Relaxed structures: Al4PAs3

One point defect at a time was put into Al4PAs3: Al-on-P antisite; Al-on-As antisite (site 2 of 2). The perfect cell has 64 atoms. Its lattice was held, and the atoms relaxed.

A neutral Al-on-P antisite in Al4PAs3 (I-42m), 64-atom cell, spin-polarized, relaxed in r2SCAN:
{"group": "I-42m", "cell": {"a": 11.251, "c": 22.512}, "sites": [["Al", "2a", 0, 0, 0], ["Al", "8i", 0.1204, 0.1204, 0.4382], ["Al", "8i", 0.1272, 0.1272, 0.1882], ["Al", "8i", 0.128, 0.128, 0.6886], ["Al", "8i", 0.1326, 0.1326, 0.9361], ["Al", "16j", 0.1213, 0.378, 0.5618], ["Al", "16j", 0.1266, 0.3714, 0.3107], ["As", "4d", 0, 0.5, 0.25], ["As", "4e", 0, 0, 0.25], ["As", "8i", 0.2453, 0.2453, 0.5011], ["As", "16j", 0.0002, 0.2497, 0.3748], ["As", "16j", 0.0003, 0.2525, 0.874], ["P", "2b", 0, 0, 0.5], ["P", "4c", 0, 0.5, 0], ["P", "8i", 0.2496, 0.2496, 0.2496]]}

A neutral Al-on-P antisite in Al4PAs3 (I-42m), 64-atom cell, spin-polarized, relaxed in PBEsol:
{"group": "I-42m", "cell": {"a": 11.247, "c": 22.487}, "sites": [["Al", "2a", 0, 0, 0], ["Al", "8i", 0.1203, 0.1203, 0.4383], ["Al", "8i", 0.1273, 0.1273, 0.1885], ["Al", "8i", 0.1282, 0.1282, 0.6886], ["Al", "8i", 0.1318, 0.1318, 0.9357], ["Al", "16j", 0.1213, 0.3782, 0.5616], ["Al", "16j", 0.1265, 0.3712, 0.3107], ["As", "4d", 0, 0.5, 0.25], ["As", "4e", 0, 0, 0.2502], ["As", "8i", 0.2458, 0.2458, 0.5009], ["As", "16j", 0, 0.2527, 0.1262], ["As", "16j", 0.0001, 0.2497, 0.3749], ["P", "2b", 0, 0, 0.5], ["P", "4c", 0, 0.5, 0], ["P", "8i", 0.2496, 0.2496, 0.2497]]}

A neutral Al-on-P antisite in Al4PAs3 (I-42m), 64-atom cell, spin-polarized, relaxed in r2SCAN+rVV10:
{"group": "I-42m", "cell": {"a": 11.231, "c": 22.448}, "sites": [["Al", "2a", 0, 0, 0], ["Al", "8i", 0.1204, 0.1204, 0.4382], ["Al", "8i", 0.1271, 0.1271, 0.1882], ["Al", "8i", 0.128, 0.128, 0.6886], ["Al", "8i", 0.1327, 0.1327, 0.9361], ["Al", "16j", 0.1213, 0.378, 0.5618], ["Al", "16j", 0.1266, 0.3714, 0.3107], ["As", "4d", 0, 0.5, 0.25], ["As", "4e", 0, 0, 0.25], ["As", "8i", 0.2452, 0.2452, 0.5012], ["As", "16j", 0.0002, 0.2497, 0.3747], ["As", "16j", 0.0003, 0.2525, 0.874], ["P", "2b", 0, 0, 0.5], ["P", "4c", 0, 0.5, 0], ["P", "8i", 0.2495, 0.2495, 0.2496]]}

A neutral Al-on-As antisite (site 2 of 2) in Al4PAs3 (I-42m), 64-atom cell, spin-polarized, relaxed in r2SCAN:
{"group": "I-42m", "cell": {"a": 11.251, "c": 22.512}, "sites": [["Al", "2b", 0, 0, 0.5], ["Al", "8i", 0.1216, 0.1216, 0.6881], ["Al", "8i", 0.1223, 0.1223, 0.1887], ["Al", "8i", 0.1263, 0.1263, 0.9382], ["Al", "8i", 0.1356, 0.1356, 0.438], ["Al", "16j", 0.1217, 0.3774, 0.811], ["Al", "16j", 0.1269, 0.3723, 0.0618], ["As", "2a", 0, 0, 0], ["As", "4c", 0, 0.5, 0], ["As", "8i", 0.2496, 0.2496, 0.7496], ["As", "16j", 0.0003, 0.2499, 0.8747], ["As", "16j", 0.0005, 0.2511, 0.3747], ["P", "4d", 0, 0.5, 0.25], ["P", "4e", 0, 0, 0.2501], ["P", "8i", 0.2457, 0.2457, 0.0011]]}

A neutral Al-on-As antisite (site 2 of 2) in Al4PAs3 (I-42m), 64-atom cell, spin-polarized, relaxed in PBEsol:
{"group": "I-42m", "cell": {"a": 11.247, "c": 22.487}, "sites": [["Al", "2b", 0, 0, 0.5], ["Al", "8i", 0.1214, 0.1214, 0.6881], ["Al", "8i", 0.1222, 0.1222, 0.1887], ["Al", "8i", 0.1265, 0.1265, 0.9382], ["Al", "8i", 0.1356, 0.1356, 0.4382], ["Al", "16j", 0.1216, 0.3776, 0.8109], ["Al", "16j", 0.1271, 0.3723, 0.0618], ["As", "2a", 0, 0, 0], ["As", "4c", 0, 0.5, 0], ["As", "8i", 0.2496, 0.2496, 0.7496], ["As", "16j", 0.0003, 0.25, 0.8747], ["As", "16j", 0.0006, 0.2509, 0.3748], ["P", "4d", 0, 0.5, 0.25], ["P", "4e", 0, 0, 0.25], ["P", "8i", 0.2457, 0.2457, 0.0012]]}

A neutral Al-on-As antisite (site 2 of 2) in Al4PAs3 (I-42m), 64-atom cell, spin-polarized, relaxed in r2SCAN+rVV10:
{"group": "I-42m", "cell": {"a": 11.231, "c": 22.448}, "sites": [["Al", "2b", 0, 0, 0.5], ["Al", "8i", 0.1216, 0.1216, 0.6881], ["Al", "8i", 0.1223, 0.1223, 0.1887], ["Al", "8i", 0.1263, 0.1263, 0.9381], ["Al", "8i", 0.1357, 0.1357, 0.438], ["Al", "16j", 0.1217, 0.3774, 0.8109], ["Al", "16j", 0.1269, 0.3724, 0.0618], ["As", "2a", 0, 0, 0], ["As", "4c", 0, 0.5, 0], ["As", "8i", 0.2496, 0.2496, 0.7496], ["As", "16j", 0.0003, 0.2499, 0.8747], ["As", "16j", 0.0005, 0.251, 0.3747], ["P", "4d", 0, 0.5, 0.25], ["P", "4e", 0, 0, 0.2501], ["P", "8i", 0.2457, 0.2457, 0.0011]]}
